Relaxed structures: ErAs

In ErAs, every Er atom was replaced by Y or Tb. Each began in the structure of ErAs, and the atoms and the lattice relaxed within its symmetry.

ErAs (Fm-3m), spin-polarized, not the ground state, relaxed in PBEsol (VASP):
{"group": "Fm-3m", "cell": {"a": 5.729}, "sites": [["As", "4a", 0, 0, 0], ["Er", "4b", 0, 0, 0.5]]}

ErAs (Fm-3m), spin-polarized, not the ground state, relaxed in r2SCAN (VASP):
{"group": "Fm-3m", "cell": {"a": 5.785}, "sites": [["As", "4a", 0, 0, 0], ["Er", "4b", 0, 0, 0.5]]}

TbAs (Fm-3m), spin-polarized, relaxed in PBEsol (VASP):
{"group": "Fm-3m", "cell": {"a": 5.759}, "sites": [["As", "4a", 0, 0, 0], ["Tb", "4b", 0, 0, 0.5]]}

YAs (Fm-3m), held on the lattice of ErAs, relaxed in PBEsol (VASP):
{"group": "Fm-3m", "cell": {"a": 5.729}, "sites": [["As", "4a", 0, 0, 0], ["Y", "4b", 0, 0, 0.5]]}

YAs (Fm-3m), held on the lattice of ErAs, relaxed in r2SCAN (VASP):
{"group": "Fm-3m", "cell": {"a": 5.786}, "sites": [["As", "4a", 0, 0, 0], ["Y", "4b", 0, 0, 0.5]]}
